Relaxed structures: Sn2CGe

In Sn2CGe, one Sn atom in 18 (next to 1 C) was replaced by B, Al or Ga. All runs used one cell of 36 atoms, in which the atoms and the lattice relaxed.

B substituting for Sn (next to 1 C) in Sn2CGe (Cm), 1 in 18, relaxed in PBE:
36
Lattice="-6.4612 5.7884 -0.0221 6.4612 5.7884 0.0221 4.8096 0 -10.3707" pbc="T T T"
Ge 4.075 5.788 -8.851
Ge 4.164 1.972 -8.826
Ge 4.164 9.605 -8.826
Sn 8.068 3.856 -8.229
Sn 1.562 5.788 -8.194
Sn 8.068 7.721 -8.229
C 1.203 3.875 -7.001
C 7.693 5.788 -7.032
C 1.203 7.701 -7.001
Sn -0.99 3.877 -6.596
Sn 5.461 5.788 -6.637
Sn -0.99 7.699 -6.596
C 4.814 3.854 -5.591
C 4.814 7.722 -5.591
C -1.605 5.788 -5.539
Sn 2.563 3.855 -5.167
Sn -3.899 5.788 -5.206
Sn 2.563 7.722 -5.167
C 1.888 1.91 -4.119
C 1.888 9.667 -4.119
C 2.039 5.788 -3.902
Sn 6.116 3.899 -3.794
Sn 6.116 7.677 -3.794
Sn -0.237 5.788 -3.746
B 2.795 5.788 -2.535
Ge 4.884 5.788 -2.408
Ge -1.139 3.842 -2.299
Ge -1.139 7.734 -2.299
Sn 2.741 1.999 -2.051
Sn 2.741 9.578 -2.051
Ge 2.585 4.349 -0.692
Ge 2.585 7.228 -0.692
Ge -4.294 5.788 -0.388
Sn 6.026 5.788 -0.074
Sn 0.073 3.894 -0.027
Sn 0.073 7.682 -0.027

Al substituting for Sn (next to 1 C) in Sn2CGe (Cm), 1 in 18, relaxed in PBE:
36
Lattice="-6.5253 5.8373 -0.0428 6.5253 5.8373 0.0428 4.8246 0 -10.4024" pbc="T T T"
Ge 4.11 5.837 -8.851
Ge 4.152 1.948 -8.845
Ge 4.152 9.727 -8.845
Sn 8.139 3.895 -8.197
Sn 1.587 5.837 -8.231
Sn 8.139 7.779 -8.197
C 1.188 3.89 -7.065
C 1.188 7.785 -7.065
C 7.729 5.837 -7.017
Sn -1.02 3.891 -6.656
Sn -1.02 7.784 -6.656
Sn 5.504 5.837 -6.635
C 4.854 3.893 -5.608
C -1.667 5.837 -5.635
C 4.854 7.782 -5.608
Sn -3.953 5.837 -5.258
Sn 2.563 3.9 -5.229
Sn 2.563 7.775 -5.229
C 1.915 1.948 -4.163
C 1.915 9.727 -4.163
C 1.921 5.837 -4.138
Sn -0.321 1.916 -3.861
Sn -0.309 5.837 -3.855
Sn -0.321 9.758 -3.861
Ge -1.152 3.881 -2.378
Ge 5.208 5.837 -2.369
Ge -1.152 7.794 -2.378
Al 2.764 5.837 -2.319
Sn 2.785 2.018 -2.083
Sn 2.785 9.657 -2.083
Ge 2.469 4.143 -0.432
Ge -4.178 5.837 -0.429
Ge 2.469 7.532 -0.432
Sn -0.085 3.898 -0.022
Sn 6.299 5.837 -0.024
Sn -0.085 7.777 -0.022

Ga substituting for Sn (next to 1 C) in Sn2CGe (Cm), 1 in 18, relaxed in PBE:
36
Lattice="-6.5264 5.8414 -0.0457 6.5264 5.8414 0.0457 4.8209 0 -10.4052" pbc="T T T"
Ge 4.109 5.841 -8.851
Ge 4.145 1.955 -8.842
Ge 4.145 9.728 -8.842
Sn 8.131 3.899 -8.201
Sn 1.585 5.841 -8.231
Sn 8.131 7.783 -8.201
C 1.184 3.893 -7.067
C 1.184 7.79 -7.067
C 7.726 5.841 -7.017
Sn -1.024 3.894 -6.659
Sn -1.024 7.789 -6.659
Sn 5.501 5.841 -6.633
C 4.851 3.896 -5.606
C -1.672 5.841 -5.639
C 4.851 7.787 -5.606
Sn -3.959 5.841 -5.266
Sn 2.561 3.9 -5.233
Sn 2.561 7.783 -5.233
C 1.912 1.949 -4.165
C 1.919 5.841 -4.152
C 1.912 9.734 -4.165
Sn -0.325 1.92 -3.862
Sn -0.309 5.841 -3.86
Sn -0.325 9.762 -3.862
Ge -1.153 3.887 -2.381
Ge 5.223 5.841 -2.356
Ge -1.153 7.795 -2.381
Ga 2.791 5.841 -2.309
Sn 2.787 2.008 -2.089
Sn 2.787 9.675 -2.089
Ge 2.463 4.126 -0.443
Ge -4.178 5.841 -0.425
Ge 2.463 7.556 -0.443
Sn -0.09 3.901 -0.022
Sn 6.303 5.841 -0.005
Sn -0.09 7.782 -0.022
